Relaxed structures: Ca2SnO4

In Ca2SnO4, a fraction x of the Ca atoms was replaced by Sr. Every composition used one cell of 14 atoms with 4 of these sites, and the atoms and the lattice relaxed.

Ca2SnO4 (Pbam), relaxed in PBEsol+D3(BJ) (VASP):
{"group": "Pbam", "cell": {"a": 5.691, "b": 9.573, "c": 3.243}, "sites": [["Ca", "4g", 0.0714, 0.3185, 0], ["O", "4g", 0.2307, 0.0486, 0], ["O", "4h", 0.1369, 0.8039, 0.5], ["Sn", "2b", 0, 0, 0.5]]}

Ca2SnO4 (Pbam), relaxed in PBEsol+D3 (SIESTA):
{"group": "Pbam", "cell": {"a": 5.757, "b": 9.553, "c": 3.285}, "sites": [["Ca", "4g", 0.075, 0.3177, 0], ["O", "4g", 0.2309, 0.0496, 0], ["O", "4h", 0.1367, 0.8017, 0.5], ["Sn", "2b", 0, 0, 0.5]]}

SrCa3Sn2O8 (Pm), relaxed in PBEsol (our DFT code):
{"group": "Pm", "cell": {"a": 5.811, "b": 3.288, "c": 9.783, "beta": 90.18}, "sites": [["Ca", "1a", 0.0743, 0, 0.6864], ["Ca", "1a", 0.4321, 0, 0.1746], ["Ca", "1a", 0.5737, 0, 0.8156], ["O", "1a", 0.2274, 0, 0.9452], ["O", "1a", 0.2717, 0, 0.4623], ["O", "1a", 0.7237, 0, 0.555], ["O", "1a", 0.7752, 0, 0.0459], ["O", "1b", 0.1477, 0.5, 0.1842], ["O", "1b", 0.3647, 0.5, 0.6977], ["O", "1b", 0.6155, 0.5, 0.3081], ["O", "1b", 0.8642, 0.5, 0.8047], ["Sn", "1b", 0.0035, 0.5, 0.9952], ["Sn", "1b", 0.4968, 0.5, 0.5047], ["Sr", "1a", 0.9294, 0, 0.3204]]}

SrCa3Sn2O8 (Pm), relaxed in vdW-DF3-opt1 (Quantum ESPRESSO):
{"group": "Pm", "cell": {"a": 5.821, "b": 3.297, "c": 9.781, "beta": 90.19}, "sites": [["Ca", "1a", 0.0745, 0, 0.6864], ["Ca", "1a", 0.4318, 0, 0.1745], ["Ca", "1a", 0.574, 0, 0.8157], ["O", "1a", 0.2282, 0, 0.945], ["O", "1a", 0.2714, 0, 0.4621], ["O", "1a", 0.7244, 0, 0.5555], ["O", "1a", 0.7743, 0, 0.0459], ["O", "1b", 0.148, 0.5, 0.1847], ["O", "1b", 0.3645, 0.5, 0.6984], ["O", "1b", 0.6154, 0.5, 0.3074], ["O", "1b", 0.864, 0.5, 0.804], ["Sn", "1b", 0.0035, 0.5, 0.9951], ["Sn", "1b", 0.4969, 0.5, 0.5047], ["Sr", "1a", 0.9291, 0, 0.3204]]}

SrCa3Sn2O8 (Pm), relaxed in r2SCAN+D3(BJ)-ATM (our DFT code):
{"group": "Pm", "cell": {"a": 5.814, "b": 3.281, "c": 9.804, "beta": 90.2}, "sites": [["Ca", "1a", 0.0734, 0, 0.6862], ["Ca", "1a", 0.433, 0, 0.1744], ["Ca", "1a", 0.5729, 0, 0.8159], ["O", "1a", 0.226, 0, 0.9452], ["O", "1a", 0.2732, 0, 0.4626], ["O", "1a", 0.7221, 0, 0.5548], ["O", "1a", 0.7769, 0, 0.0457], ["O", "1b", 0.1475, 0.5, 0.1826], ["O", "1b", 0.3651, 0.5, 0.6965], ["O", "1b", 0.6144, 0.5, 0.3096], ["O", "1b", 0.8646, 0.5, 0.806], ["Sn", "1b", 0.0037, 0.5, 0.995], ["Sn", "1b", 0.4967, 0.5, 0.5049], ["Sr", "1a", 0.9304, 0, 0.3206]]}

SrCa3Sn2O8 (Pm), relaxed in HSE06 (our DFT code):
{"group": "Pm", "cell": {"a": 5.818, "b": 3.283, "c": 9.858, "beta": 90.18}, "sites": [["Ca", "1a", 0.0733, 0, 0.6863], ["Ca", "1a", 0.4332, 0, 0.1747], ["Ca", "1a", 0.5728, 0, 0.8155], ["O", "1a", 0.225, 0, 0.9461], ["O", "1a", 0.2735, 0, 0.4631], ["O", "1a", 0.721, 0, 0.5536], ["O", "1a", 0.778, 0, 0.0452], ["O", "1b", 0.1467, 0.5, 0.1817], ["O", "1b", 0.3658, 0.5, 0.6951], ["O", "1b", 0.6147, 0.5, 0.3108], ["O", "1b", 0.8653, 0.5, 0.8074], ["Sn", "1b", 0.0037, 0.5, 0.9952], ["Sn", "1b", 0.4964, 0.5, 0.5046], ["Sr", "1a", 0.9307, 0, 0.3206]]}

SrCaSnO4 (Pmc21), relaxed in PBEsol (our DFT code):
{"group": "Pmc2_1", "cell": {"a": 3.313, "b": 5.902, "c": 9.868}, "sites": [["Ca", "2a", 0, 0.3216, 0.1806], ["O", "2a", 0, 0.0308, 0.5521], ["O", "2a", 0, 0.4755, 0.4544], ["O", "2b", 0.5, 0.1334, 0.3068], ["O", "2b", 0.5, 0.3976, 0.6878], ["Sn", "2b", 0.5, 0.2567, 0.4997], ["Sr", "2a", 0, 0.1769, 0.8187]]}

SrCaSnO4 (Pmc21), relaxed in vdW-DF3-opt1 (Quantum ESPRESSO):
{"group": "Pmc2_1", "cell": {"a": 3.323, "b": 5.914, "c": 9.867}, "sites": [["Ca", "2a", 0, 0.3217, 0.1805], ["O", "2a", 0, 0.0298, 0.5525], ["O", "2a", 0, 0.4756, 0.4541], ["O", "2b", 0.5, 0.1332, 0.3062], ["O", "2b", 0.5, 0.398, 0.6882], ["Sn", "2b", 0.5, 0.2566, 0.4997], ["Sr", "2a", 0, 0.1768, 0.8188]]}

SrCaSnO4 (Pmc21), relaxed in PBEsol+D3(BJ) (VASP):
{"group": "Pmc2_1", "cell": {"a": 3.291, "b": 5.871, "c": 9.791}, "sites": [["Ca", "2a", 0, 0.3213, 0.1801], ["O", "2a", 0, 0.0298, 0.5525], ["O", "2a", 0, 0.4761, 0.4544], ["O", "2b", 0.5, 0.1335, 0.3054], ["O", "2b", 0.5, 0.399, 0.6888], ["Sn", "2b", 0.5, 0.2566, 0.4997], ["Sr", "2a", 0, 0.177, 0.8191]]}

SrCaSnO4 (Pmc21), relaxed in r2SCAN+D3(BJ)-ATM (our DFT code):
{"group": "Pmc2_1", "cell": {"a": 3.306, "b": 5.91, "c": 9.893}, "sites": [["Ca", "2a", 0, 0.3206, 0.1804], ["O", "2a", 0, 0.0326, 0.5519], ["O", "2a", 0, 0.474, 0.4545], ["O", "2b", 0.5, 0.1343, 0.3083], ["O", "2b", 0.5, 0.3975, 0.6862], ["Sn", "2b", 0.5, 0.2571, 0.4997], ["Sr", "2a", 0, 0.1778, 0.819]]}

SrCaSnO4 (Pmc21), relaxed in HISS (our DFT code):
{"group": "Pmc2_1", "cell": {"a": 3.287, "b": 5.886, "c": 9.905}, "sites": [["Ca", "2a", 0, 0.3197, 0.1804], ["O", "2a", 0, 0.0357, 0.5507], ["O", "2a", 0, 0.4727, 0.4553], ["O", "2b", 0.5, 0.1347, 0.3106], ["O", "2b", 0.5, 0.3962, 0.6844], ["Sn", "2b", 0.5, 0.2576, 0.4997], ["Sr", "2a", 0, 0.1786, 0.8188]]}

SrCaSnO4 (Pmc21), relaxed in HSE06 (our DFT code):
{"group": "Pmc2_1", "cell": {"a": 3.308, "b": 5.911, "c": 9.942}, "sites": [["Ca", "2a", 0, 0.3208, 0.1806], ["O", "2a", 0, 0.034, 0.5509], ["O", "2a", 0, 0.474, 0.4552], ["O", "2b", 0.5, 0.1346, 0.3095], ["O", "2b", 0.5, 0.3963, 0.6854], ["Sn", "2b", 0.5, 0.2574, 0.4997], ["Sr", "2a", 0, 0.1778, 0.8187]]}

SrCaSnO4 (Pmc21), relaxed in PBEsol+D3 (SIESTA):
{"group": "Pmc2_1", "cell": {"a": 3.336, "b": 5.936, "c": 9.753}, "sites": [["Ca", "2a", 0, 0.3256, 0.1814], ["O", "2a", 0, 0.0292, 0.5533], ["O", "2a", 0, 0.4762, 0.453], ["O", "2b", 0.5, 0.1327, 0.3029], ["O", "2b", 0.5, 0.3983, 0.6913], ["Sn", "2b", 0.5, 0.2562, 0.4997], ["Sr", "2a", 0, 0.1735, 0.8185]]}

Sr3CaSn2O8 (Pm), relaxed in PBEsol (our DFT code):
{"group": "Pm", "cell": {"a": 5.981, "b": 3.34, "c": 9.963, "beta": 90.32}, "sites": [["Ca", "1a", 0.5746, 0, 0.8159], ["O", "1a", 0.2175, 0, 0.9431], ["O", "1a", 0.2828, 0, 0.456], ["O", "1a", 0.7198, 0, 0.5528], ["O", "1a", 0.7793, 0, 0.0436], ["O", "1b", 0.1278, 0.5, 0.1841], ["O", "1b", 0.3825, 0.5, 0.6956], ["O", "1b", 0.6281, 0.5, 0.3147], ["O", "1b", 0.8526, 0.5, 0.8111], ["Sn", "1b", 0.5032, 0.5, 0.5044], ["Sn", "1b", 0.9963, 0.5, 0.9961], ["Sr", "1a", 0.0749, 0, 0.6852], ["Sr", "1a", 0.4302, 0, 0.1754], ["Sr", "1a", 0.9305, 0, 0.3219]]}

Sr3CaSn2O8 (Pm), relaxed in vdW-DF3-opt1 (Quantum ESPRESSO):
{"group": "Pm", "cell": {"a": 5.995, "b": 3.351, "c": 9.962, "beta": 90.31}, "sites": [["Ca", "1a", 0.5745, 0, 0.8162], ["O", "1a", 0.2186, 0, 0.9427], ["O", "1a", 0.2824, 0, 0.4555], ["O", "1a", 0.72, 0, 0.5533], ["O", "1a", 0.779, 0, 0.0438], ["O", "1b", 0.128, 0.5, 0.1846], ["O", "1b", 0.3821, 0.5, 0.6963], ["O", "1b", 0.6284, 0.5, 0.3142], ["O", "1b", 0.8521, 0.5, 0.8106], ["Sn", "1b", 0.5031, 0.5, 0.5045], ["Sn", "1b", 0.9965, 0.5, 0.996], ["Sr", "1a", 0.0749, 0, 0.685], ["Sr", "1a", 0.4301, 0, 0.1753], ["Sr", "1a", 0.9304, 0, 0.322]]}

Sr3CaSn2O8 (Pm), relaxed in r2SCAN+D3(BJ)-ATM (our DFT code):
{"group": "Pm", "cell": {"a": 5.991, "b": 3.333, "c": 9.994, "beta": 90.34}, "sites": [["Ca", "1a", 0.5734, 0, 0.8163], ["O", "1a", 0.2158, 0, 0.9432], ["O", "1a", 0.2846, 0, 0.4564], ["O", "1a", 0.7183, 0, 0.5525], ["O", "1a", 0.7809, 0, 0.0434], ["O", "1b", 0.1272, 0.5, 0.1823], ["O", "1b", 0.3832, 0.5, 0.6942], ["O", "1b", 0.6276, 0.5, 0.3164], ["O", "1b", 0.8526, 0.5, 0.8127], ["Sn", "1b", 0.5034, 0.5, 0.5046], ["Sn", "1b", 0.9961, 0.5, 0.9959], ["Sr", "1a", 0.0738, 0, 0.6848], ["Sr", "1a", 0.4314, 0, 0.1751], ["Sr", "1a", 0.9317, 0, 0.3222]]}

Sr3CaSn2O8 (Pm), relaxed in HSE06 (our DFT code):
{"group": "Pm", "cell": {"a": 5.99, "b": 3.334, "c": 10.038, "beta": 90.37}, "sites": [["Ca", "1a", 0.5741, 0, 0.8157], ["O", "1a", 0.2142, 0, 0.9442], ["O", "1a", 0.285, 0, 0.4574], ["O", "1a", 0.7181, 0, 0.5514], ["O", "1a", 0.7809, 0, 0.0429], ["O", "1b", 0.1267, 0.5, 0.1816], ["O", "1b", 0.3838, 0.5, 0.693], ["O", "1b", 0.6271, 0.5, 0.3172], ["O", "1b", 0.8539, 0.5, 0.8136], ["Sn", "1b", 0.5034, 0.5, 0.5043], ["Sn", "1b", 0.9958, 0.5, 0.9962], ["Sr", "1a", 0.0742, 0, 0.6853], ["Sr", "1a", 0.4312, 0, 0.1753], ["Sr", "1a", 0.9317, 0, 0.3221]]}

Sr2SnO4 (Pbam), relaxed in vdW-DF3-opt1 (Quantum ESPRESSO):
{"group": "Pbam", "cell": {"a": 6.077, "b": 10.034, "c": 3.381}, "sites": [["O", "4g", 0.2157, 0.0508, 0], ["O", "4h", 0.13, 0.8129, 0.5], ["Sn", "2b", 0, 0, 0.5], ["Sr", "4g", 0.0716, 0.3199, 0]]}

Sr2SnO4 (Pbam), relaxed in PBEsol+D3(BJ) (VASP):
{"group": "Pbam", "cell": {"a": 6.034, "b": 9.973, "c": 3.348}, "sites": [["O", "4g", 0.2155, 0.0505, 0], ["O", "4h", 0.1305, 0.8125, 0.5], ["Sn", "2b", 0, 0, 0.5], ["Sr", "4g", 0.0706, 0.3205, 0]]}

Sr2SnO4 (Pbam), relaxed in r2SCAN+D3(BJ)-ATM (our DFT code):
{"group": "Pbam", "cell": {"a": 6.074, "b": 10.07, "c": 3.363}, "sites": [["O", "4g", 0.2135, 0.0501, 0], ["O", "4h", 0.1292, 0.8151, 0.5], ["Sn", "2b", 0, 0, 0.5], ["Sr", "4g", 0.0703, 0.3201, 0]]}

Sr2SnO4 (Pbam), relaxed in HISS (our DFT code):
{"group": "Pbam", "cell": {"a": 6.042, "b": 10.073, "c": 3.341}, "sites": [["O", "4g", 0.2117, 0.049, 0], ["O", "4h", 0.1285, 0.817, 0.5], ["Sn", "2b", 0, 0, 0.5], ["Sr", "4g", 0.0694, 0.3199, 0]]}

Sr2SnO4 (Pbam), relaxed in PBEsol+D3 (SIESTA):
{"group": "Pbam", "cell": {"a": 6.099, "b": 9.912, "c": 3.398}, "sites": [["O", "4g", 0.2161, 0.0519, 0], ["O", "4h", 0.1306, 0.8097, 0.5], ["Sn", "2b", 0, 0, 0.5], ["Sr", "4g", 0.0753, 0.3194, 0]]}
